Relaxed structures: ZrTiNb2N4

Biaxial strain was applied to ZrTiNb2N4 in the (0001) plane. Positive strain is tensile. The atoms and the rest of the lattice relaxed, so that the only stress is the imposed one.

ZrTiNb2N4 (R3m), unstable to distortion according to a learned potential, relaxed in PBEsol (Quantum ESPRESSO):
{"group": "R3m", "cell": {"a": 3.099, "c": 30.318}, "sites": [["N", "3a", 0, 0, 0.1264], ["N", "3a", 0, 0, 0.3707], ["N", "3a", 0, 0, 0.6267], ["N", "3a", 0, 0, 0.8767], ["Nb", "3a", 0, 0, 0.2519], ["Nb", "3a", 0, 0, 0.501], ["Ti", "3a", 0, 0, 0.9979], ["Zr", "3a", 0, 0, 0.7488]]}

ZrTiNb2N4 (R3m), -2% biaxial strain in the (0001) plane, relaxed in r2SCAN (VASP):
{"group": "R3m", "cell": {"a": 3.063, "c": 31.154}, "sites": [["N", "3a", 0, 0, 0.1233], ["N", "3a", 0, 0, 0.3728], ["N", "3a", 0, 0, 0.6296], ["N", "3a", 0, 0, 0.874], ["Nb", "3a", 0, 0, 0.4993], ["Nb", "3a", 0, 0, 0.748], ["Ti", "3a", 0, 0, 0.0018], ["Zr", "3a", 0, 0, 0.2513]]}

ZrTiNb2N4 (R3m), -2% biaxial strain in the (0001) plane, relaxed in PBEsol (Quantum ESPRESSO):
{"group": "R3m", "cell": {"a": 3.037, "c": 30.936}, "sites": [["N", "3a", 0, 0, 0.1263], ["N", "3a", 0, 0, 0.3702], ["N", "3a", 0, 0, 0.6271], ["N", "3a", 0, 0, 0.8767], ["Nb", "3a", 0, 0, 0.252], ["Nb", "3a", 0, 0, 0.5009], ["Ti", "3a", 0, 0, 0.9983], ["Zr", "3a", 0, 0, 0.7485]]}

ZrTiNb2N4 (R3m), -1% biaxial strain in the (0001) plane, relaxed in r2SCAN (VASP):
{"group": "R3m", "cell": {"a": 3.094, "c": 30.831}, "sites": [["N", "3a", 0, 0, 0.1261], ["N", "3a", 0, 0, 0.3708], ["N", "3a", 0, 0, 0.627], ["N", "3a", 0, 0, 0.8767], ["Nb", "3a", 0, 0, 0.252], ["Nb", "3a", 0, 0, 0.5007], ["Ti", "3a", 0, 0, 0.9978], ["Zr", "3a", 0, 0, 0.7489]]}

ZrTiNb2N4 (R3m), -1% biaxial strain in the (0001) plane, relaxed in PBEsol (Quantum ESPRESSO):
{"group": "R3m", "cell": {"a": 3.068, "c": 30.611}, "sites": [["N", "3a", 0, 0, 0.1264], ["N", "3a", 0, 0, 0.3704], ["N", "3a", 0, 0, 0.6269], ["N", "3a", 0, 0, 0.8767], ["Nb", "3a", 0, 0, 0.2519], ["Nb", "3a", 0, 0, 0.501], ["Ti", "3a", 0, 0, 0.9981], ["Zr", "3a", 0, 0, 0.7487]]}

ZrTiNb2N4 (R3m), +1% biaxial strain in the (0001) plane, relaxed in r2SCAN (VASP):
{"group": "R3m", "cell": {"a": 3.156, "c": 30.267}, "sites": [["N", "3a", 0, 0, 0.1261], ["N", "3a", 0, 0, 0.3713], ["N", "3a", 0, 0, 0.6266], ["N", "3a", 0, 0, 0.8768], ["Nb", "3a", 0, 0, 0.2522], ["Nb", "3a", 0, 0, 0.5005], ["Ti", "3a", 0, 0, 0.9972], ["Zr", "3a", 0, 0, 0.7493]]}

ZrTiNb2N4 (R3m), +1% biaxial strain in the (0001) plane, relaxed in PBEsol (Quantum ESPRESSO):
{"group": "R3m", "cell": {"a": 3.13, "c": 30.04}, "sites": [["N", "3a", 0, 0, 0.1264], ["N", "3a", 0, 0, 0.3709], ["N", "3a", 0, 0, 0.6265], ["N", "3a", 0, 0, 0.8768], ["Nb", "3a", 0, 0, 0.2519], ["Nb", "3a", 0, 0, 0.5009], ["Ti", "3a", 0, 0, 0.9977], ["Zr", "3a", 0, 0, 0.749]]}

ZrTiNb2N4 (R3m), +2% biaxial strain in the (0001) plane, relaxed in r2SCAN (VASP):
{"group": "R3m", "cell": {"a": 3.188, "c": 30.005}, "sites": [["N", "3a", 0, 0, 0.1232], ["N", "3a", 0, 0, 0.3736], ["N", "3a", 0, 0, 0.6284], ["N", "3a", 0, 0, 0.8739], ["Nb", "3a", 0, 0, 0.4995], ["Nb", "3a", 0, 0, 0.7478], ["Ti", "3a", 0, 0, 0.0031], ["Zr", "3a", 0, 0, 0.2506]]}

ZrTiNb2N4 (R3m), +2% biaxial strain in the (0001) plane, relaxed in PBEsol (Quantum ESPRESSO):
{"group": "R3m", "cell": {"a": 3.161, "c": 29.775}, "sites": [["N", "3a", 0, 0, 0.1264], ["N", "3a", 0, 0, 0.3711], ["N", "3a", 0, 0, 0.6263], ["N", "3a", 0, 0, 0.8767], ["Nb", "3a", 0, 0, 0.2518], ["Nb", "3a", 0, 0, 0.501], ["Ti", "3a", 0, 0, 0.9975], ["Zr", "3a", 0, 0, 0.7491]]}

ZrTiNb2N4 (R3m), +2% biaxial strain in the (0001) plane, other dimensions held, relaxed in r2SCAN (VASP):
{"group": "R3m", "cell": {"a": 3.188, "c": 30.539}, "sites": [["N", "3a", 0, 0, 0.1232], ["N", "3a", 0, 0, 0.3735], ["N", "3a", 0, 0, 0.6283], ["N", "3a", 0, 0, 0.874], ["Nb", "3a", 0, 0, 0.4997], ["Nb", "3a", 0, 0, 0.7477], ["Ti", "3a", 0, 0, 0.0032], ["Zr", "3a", 0, 0, 0.2505]]}

ZrTiNb2N4 (R3m), +2% biaxial strain in the (0001) plane, other dimensions held, relaxed in PBEsol (Quantum ESPRESSO):
{"group": "R3m", "cell": {"a": 3.161, "c": 30.324}, "sites": [["N", "3a", 0, 0, 0.1264], ["N", "3a", 0, 0, 0.3712], ["N", "3a", 0, 0, 0.6263], ["N", "3a", 0, 0, 0.8767], ["Nb", "3a", 0, 0, 0.2519], ["Nb", "3a", 0, 0, 0.5009], ["Ti", "3a", 0, 0, 0.9975], ["Zr", "3a", 0, 0, 0.7491]]}
